Relaxed structures: Hf2TiC3

In Hf2TiC3, every C atom was replaced by N or Si. Each began in the structure of Hf2TiC3, and the atoms and the lattice relaxed within its symmetry.

Hf2TiC3 (P-3m1), relaxed in vdW-DF-cx (VASP):
{"group": "P-3m1", "cell": {"a": 3.204, "c": 7.811}, "sites": [["C", "1b", 0, 0, 0.5], ["C", "2d", "1/3", "2/3", 0.8443], ["Hf", "2d", "1/3", "2/3", 0.3275], ["Ti", "1a", 0, 0, 0]]}

Hf2TiC3 (P-3m1), relaxed in PBE (CP2K):
{"group": "P-3m1", "cell": {"a": 3.21, "c": 7.82}, "sites": [["C", "1b", 0, 0, 0.5], ["C", "2d", "1/3", "2/3", 0.8432], ["Hf", "2d", "1/3", "2/3", 0.3279], ["Ti", "1a", 0, 0, 0]]}

Hf2TiN3 (P-3m1), relaxed in PBEsol (our DFT code):
{"group": "P-3m1", "cell": {"a": 3.13, "c": 7.597}, "sites": [["Hf", "2d", "1/3", "2/3", 0.3246], ["N", "1b", 0, 0, 0.5], ["N", "2d", "1/3", "2/3", 0.8432], ["Ti", "1a", 0, 0, 0]]}

Hf2TiN3 (P-3m1), relaxed in vdW-DF-cx (VASP):
{"group": "P-3m1", "cell": {"a": 3.135, "c": 7.602}, "sites": [["Hf", "2d", "1/3", "2/3", 0.3246], ["N", "1b", 0, 0, 0.5], ["N", "2d", "1/3", "2/3", 0.8422], ["Ti", "1a", 0, 0, 0]]}

Hf2TiN3 (P-3m1), relaxed in r2SCAN (our DFT code):
{"group": "P-3m1", "cell": {"a": 3.152, "c": 7.633}, "sites": [["Hf", "2d", "1/3", "2/3", 0.3241], ["N", "1b", 0, 0, 0.5], ["N", "2d", "1/3", "2/3", 0.8414], ["Ti", "1a", 0, 0, 0]]}

Hf2TiN3 (P-3m1), relaxed in PBE (CP2K):
{"group": "P-3m1", "cell": {"a": 3.156, "c": 7.612}, "sites": [["Hf", "2d", "1/3", "2/3", 0.3234], ["N", "1b", 0, 0, 0.5], ["N", "2d", "1/3", "2/3", 0.8392], ["Ti", "1a", 0, 0, 0]]}

Hf2TiSi3 (P-3m1), relaxed in vdW-DF-cx (VASP):
{"group": "P-3m1", "cell": {"a": 3.786, "c": 8.62}, "sites": [["Hf", "2d", "1/3", "2/3", 0.327], ["Si", "1b", 0, 0, 0.5], ["Si", "2d", "1/3", "2/3", 0.8495], ["Ti", "1a", 0, 0, 0]]}

Hf2TiSi3 (P-3m1), relaxed in r2SCAN (our DFT code):
{"group": "P-3m1", "cell": {"a": 3.763, "c": 8.894}, "sites": [["Hf", "2d", "1/3", "2/3", 0.3275], ["Si", "1b", 0, 0, 0.5], ["Si", "2d", "1/3", "2/3", 0.8473], ["Ti", "1a", 0, 0, 0]]}

Hf2TiSi3 (P-3m1), relaxed in PBE (CP2K):
{"group": "P-3m1", "cell": {"a": 3.775, "c": 8.863}, "sites": [["Hf", "2d", "1/3", "2/3", 0.3274], ["Si", "1b", 0, 0, 0.5], ["Si", "2d", "1/3", "2/3", 0.8476], ["Ti", "1a", 0, 0, 0]]}

Hf2TiN3 (P-3m1), held on the lattice of Hf2TiC3, relaxed in PBEsol (our DFT code):
{"group": "P-3m1", "cell": {"a": 3.194, "c": 7.786}, "sites": [["Hf", "2d", "1/3", "2/3", 0.3243], ["N", "1b", 0, 0, 0.5], ["N", "2d", "1/3", "2/3", 0.8407], ["Ti", "1a", 0, 0, 0]]}

Hf2TiN3 (P-3m1), held on the lattice of Hf2TiC3, relaxed in vdW-DF-cx (VASP):
{"group": "P-3m1", "cell": {"a": 3.204, "c": 7.811}, "sites": [["Hf", "2d", "1/3", "2/3", 0.3244], ["N", "1b", 0, 0, 0.5], ["N", "2d", "1/3", "2/3", 0.8392], ["Ti", "1a", 0, 0, 0]]}

Hf2TiN3 (P-3m1), held on the lattice of Hf2TiC3, relaxed in r2SCAN (our DFT code):
{"group": "P-3m1", "cell": {"a": 3.218, "c": 7.844}, "sites": [["Hf", "2d", "1/3", "2/3", 0.3235], ["N", "1b", 0, 0, 0.5], ["N", "2d", "1/3", "2/3", 0.8381], ["Ti", "1a", 0, 0, 0]]}

Hf2TiN3 (P-3m1), held on the lattice of Hf2TiC3, relaxed in PBE (CP2K):
{"group": "P-3m1", "cell": {"a": 3.21, "c": 7.82}, "sites": [["Hf", "2d", "1/3", "2/3", 0.323], ["N", "1b", 0, 0, 0.5], ["N", "2d", "1/3", "2/3", 0.8361], ["Ti", "1a", 0, 0, 0]]}
